Relaxed structures: Ga3AlAs4

The amount of Se in Ga3AlAs4 was varied, by putting it in place of one As atom (site 1 of 4) in cells of 32, 16 and 8 atoms. In each cell the atoms and the lattice relaxed.

Ga3AlAs4 (Cm), relaxed in PBEsol (GPAW):
{"group": "Cm", "cell": {"a": 14.922, "b": 4.013, "c": 6.943, "beta": 117.71}, "sites": [["Al", "2a", 0.4998, 0, 0.167], ["As", "2a", 0.1868, 0.5, 0.3539], ["As", "2a", 0.1874, 0, 0.8538], ["As", "2a", 0.4374, 0.5, 0.2699], ["As", "2a", 0.4376, 0, 0.7715], ["Ga", "2a", 0.0002, 0, 0.6664], ["Ga", "2a", 0.2502, 0.5, 0.084], ["Ga", "2a", 0.2507, 0, 0.5836]]}

Se substituting for As (site 1 of 4) in Ga3AlAs4 (Cm), 6.25% Se, relaxed in r2SCAN (VASP):
32
Lattice="-3.2738 4.0167 6.1509 3.2738 4.0167 -6.1509 -11.6131 -4.0167 -6.1724" pbc="T T T"
As -5.81 -0.016 -8.342
As -9.798 0.009 -7.808
As -2.372 2.008 -7.829
Ga -7.608 0.012 -6.67
As -7.418 -2.008 -5.296
As -7.42 2.008 -5.262
As -0.014 4.011 -5.261
Se -11.436 -2.008 -4.777
As -3.989 0.001 -4.762
As -11.39 2.008 -4.799
As -3.989 4.016 -4.762
Ga -5.239 2.008 -4.1
Ga 2.127 3.91 -4.072
Ga -9.147 -2.008 -3.571
Ga -9.232 2.008 -3.616
Ga -1.824 4.015 -3.593
As -9.084 0.016 -2.191
As -1.632 2.008 -2.175
As -1.651 6.025 -2.19
As -13.072 -0.009 -1.657
As -5.63 2.008 -1.671
Al 0.55 2.008 -1.065
Al 0.518 6.025 -1.052
Al -6.895 0.005 -1.036
Al -6.895 4.012 -1.036
Ga -10.882 -0.012 -0.519
Ga -3.452 2.008 -0.515
Ga -3.466 6.025 -0.528
As -3.288 4.022 0.89
Ga -8.515 2.008 2.043
Ga -1.147 4.123 2.079
Ga -5.098 4.018 2.558

Se substituting for As (site 1 of 4) in Ga3AlAs4 (Cm), 6.25% Se, relaxed in PBEsol (GPAW):
32
Lattice="-3.2823 4.0327 6.171 3.2823 4.0327 -6.171 -11.6327 -4.0327 -6.1869" pbc="T T T"
As -5.815 -0.014 -8.363
As -2.375 2.016 -7.852
As -9.818 0.012 -7.826
Ga -7.621 0.014 -6.686
As -7.433 -2.016 -5.311
As -7.432 2.016 -5.274
As -0.014 4.029 -5.286
Se -11.461 -2.016 -4.778
As -3.995 0 -4.776
As -11.408 2.016 -4.809
As -3.995 4.033 -4.776
Ga -5.245 2.016 -4.11
Ga 2.132 3.93 -4.086
Ga -9.168 -2.016 -3.578
Ga -9.246 2.016 -3.618
Ga -1.821 4.031 -3.604
As -9.097 0.014 -2.192
As -1.631 2.016 -2.184
As -1.652 6.049 -2.201
As -13.1 -0.012 -1.655
As -5.645 2.016 -1.675
Al 0.553 2.016 -1.063
Al 0.516 6.049 -1.054
Al -6.904 0.003 -1.035
Al -6.904 4.029 -1.035
Ga -10.903 -0.014 -0.515
Ga -3.457 2.016 -0.522
Ga -3.467 6.049 -0.531
As -3.296 4.037 0.885
Ga -8.534 2.016 2.054
Ga -1.151 4.135 2.085
Ga -5.103 4.034 2.567

Se substituting for As (site 1 of 4) in Ga3AlAs4 (Cm), 12.5% Se, relaxed in r2SCAN (VASP):
16
Lattice="7.4633 -2.0092 0.0135 4.1835 2.0101 6.1611 -3.2836 -4.0313 6.1535" pbc="T T T"
Ga 6.325 -2.103 2.097
Ga 2.373 -2.014 2.563
As 2.526 -0.015 3.978
As 5.99 -2.008 4.525
Al 4.734 -4.025 5.096
Al 4.704 -0.005 5.125
Ga 0.718 -4.037 5.649
Ga 8.181 -2.004 5.655
As 0.914 -2.01 7.027
As 8.363 -0.006 7.065
Se 4.381 -4.033 7.555
As 4.393 0.001 7.551
Ga 3.049 -1.922 8.238
Ga 6.65 -4.028 8.765
As 6.725 -2.003 10.152
As 2.704 -2.029 10.672

Se substituting for As (site 1 of 4) in Ga3AlAs4 (Cm), 12.5% Se, relaxed in PBEsol (GPAW):
16
Lattice="7.4789 -2.0166 0.0112 4.19 2.0166 6.1802 -3.2905 -4.0391 6.1721" pbc="T T T"
Ga 6.351 -2.101 2.1
Ga 2.383 -2.024 2.574
As 2.527 -0.018 3.992
As 5.998 -2.01 4.536
Al 4.742 -4.034 5.114
Al 4.709 -0.003 5.137
Ga 0.714 -4.051 5.663
Ga 8.194 -2.008 5.673
As 0.913 -2.017 7.042
As 8.383 -0.006 7.088
Se 4.386 -4.037 7.582
As 4.408 0.005 7.569
Ga 3.057 -1.925 8.259
Ga 6.659 -4.041 8.788
As 6.735 -2.012 10.186
As 2.702 -2.03 10.702

Se substituting for As (site 1 of 4) in Ga3AlAs4 (Cm), 25% Se, relaxed in r2SCAN (VASP):
8
Lattice="0 4.2135 0 -3.2356 0 6.0078 7.4013 2.1068 0.0341" pbc="T T T"
As 4.154 2.107 0.823
Se 0.197 2.107 1.398
Ga 6.309 2.107 2.031
Ga 2.479 2.107 2.587
As 2.51 4.214 3.867
As -1.501 4.214 4.443
Al 4.699 4.214 4.984
Ga 0.708 4.214 5.554

Se substituting for As (site 1 of 4) in Ga3AlAs4 (Cm), 25% Se, relaxed in PBEsol (GPAW):
8
Lattice="0 4.2094 0 -3.2444 0 6.0492 7.3998 2.1047 0.0228" pbc="T T T"
As 4.168 2.105 0.817
Se 0.204 2.105 1.402
Ga -1.08 4.209 2.022
Ga 2.485 2.105 2.591
As 2.488 4.209 3.887
As -1.52 4.209 4.471
Al 4.676 4.209 5.01
Ga 0.69 4.209 5.589
